Relaxed structures: Mg2Si

Biaxial strain was applied to Mg2Si in the (111) plane. Positive strain is tensile. The atoms and the rest of the lattice relaxed, so that the only stress is the imposed one.

Mg2Si (Fm-3m), -2% biaxial strain in the (111) plane, relaxed in TM (VASP):
{"group": "R-3m", "cell": {"a": 4.356, "c": 10.991}, "sites": [["Mg", "6c", 0, 0, 0.2489], ["Si", "3a", 0, 0, 0]]}

Mg2Si (Fm-3m), -1% biaxial strain in the (111) plane, relaxed in TM (VASP):
{"group": "R-3m", "cell": {"a": 4.401, "c": 10.936}, "sites": [["Mg", "6c", 0, 0, 0.2495], ["Si", "3a", 0, 0, 0]]}

Mg2Si (Fm-3m), +1% biaxial strain in the (111) plane, relaxed in TM (VASP):
{"group": "R-3m", "cell": {"a": 4.489, "c": 10.841}, "sites": [["Mg", "6c", 0, 0, 0.2505], ["Si", "3a", 0, 0, 0]]}

Mg2Si (Fm-3m), +2% biaxial strain in the (111) plane, relaxed in TM (VASP):
{"group": "R-3m", "cell": {"a": 4.534, "c": 10.792}, "sites": [["Mg", "6c", 0, 0, 0.2511], ["Si", "3a", 0, 0, 0]]}

Mg2Si (Fm-3m), +2% biaxial strain in the (111) plane, other dimensions held, relaxed in TM (VASP):
{"group": "R-3m", "cell": {"a": 4.534, "c": 10.888}, "sites": [["Mg", "6c", 0, 0, 0.2506], ["Si", "3a", 0, 0, 0]]}
